Crystal record: K2AlInO4 (P2/m)

This crystal was built from K2TlInO4 (P2/m) by replacing Tl by Al.

How was it computed?
We optimised the atoms and lattice with plane-wave r2SCAN in our DFT code, keeping the symmetry. We then ran G0W0@HSE06 (VASP) and the hybrid DD-RSH-CAM+SOC (our DFT code) on the result. For comparison we relaxed it with PBEsol (our DFT code).

Computing times, on virtual CPUs of a shared AMD EPYC server
Method | k-points | One run
r2SCAN (our DFT code) | 5×8×4 | 34 s on 1 CPU
PBEsol (our DFT code) | 5×8×4 | 18 s on 1 CPU
TASK (VASP) | 5×8×4 | not given
HSE06 (our DFT code) | 3×4×3 | 29 s on 1 CPU
DD-RSH-CAM+SOC (our DFT code) | 3×4×3 | 2.8 min on 2 CPUs
G0W0@HSE06 (VASP) | 3×5×2 | not given
evGW0@r2SCAN (VASP) | 2×4×2 | not given
G0W0+BSE (VASP) | 5×8×4 | not given
One run is the wall time to compute the 8-atom cell from scratch, at fixed geometry with those k-points, plus any analysis of its bands, orbitals and charges, which differs between methods. One run of DD-RSH-CAM+SOC (our DFT code) leaves out the run for its permittivity. The time of a method with +BSE in its name includes its semilocal bands and screening, but not the run whose gap it borrows.

The G0W0@HSE06 gap is rough, as its basis and k-mesh aren't fully converged. DD-RSH-CAM is a range-separated dielectric-dependent hybrid on PBE, with full exact exchange at short range and a share 1/ε∞ at long range. Its range is here the published mean, and isn't fitted. By the cell's electronic permittivity in r2SCAN, 1/ε∞ is 30.0%.

Where are the atoms?
The crystal is monoclinic (P2/m). Its primitive cell in POSCAR format:
K2AlInO4
1.0
5.4382 0 0.0062
0 3.131 0
-1.7947 0 6.0479
O K In Al
4 2 1 1
Direct
0.2032 0 0.6725
0.7968 0 0.3275
0.244 0.5 0.3244
0.756 0.5 0.6756
0 0 0
0.5 0.5 0
0.5 0 0.5
0 0.5 0.5

What is known of its stability?
At 0 K, r2SCAN finds no imaginary vibration at the zone centre.

What does the calculation predict?
Property | Method and value
Band gap (eV) | r2SCAN gives 3.49, G0W0@HSE06 gives 5.32, PBEsol gives 2.80, DD-RSH-CAM+SOC gives 6.13
Formation energy (eV/atom) | r2SCAN gives −2.145, PBEsol gives −1.983
Volume per atom (Å³) | r2SCAN gives 12.88, PBEsol gives 12.82
Mean static permittivity | r2SCAN gives 12.0, PBEsol gives 12.5
Bulk modulus (GPa) | PBEsol gives 111
Harmonic-mean electron mass (m_e) | r2SCAN gives 0.357, PBEsol gives 0.332
Long-wavelength refractive index | r2SCAN gives 1.83, PBEsol gives 1.91
Shear modulus (GPa) | PBEsol gives 61

In r2SCAN the gap is indirect; the valence edge is mainly O p; the conduction edge is mainly K s and O s. The self-consistent evGW0@r2SCAN in the program VASP gives a band gap of 5.17 eV. Excitons were added by the Bethe-Salpeter equation (G0W0+BSE, in VASP), on r2SCAN bands moved rigidly to the gap of G0W0@HSE06. The equation's k-mesh and limited bands can put its refractive index 5% off, or 10% near the absorption edge. Too narrow a borrowed gap puts the excitons too low by as much, and an index too high. In G0W0+BSE, the mean refractive index at 589 nm is 1.85.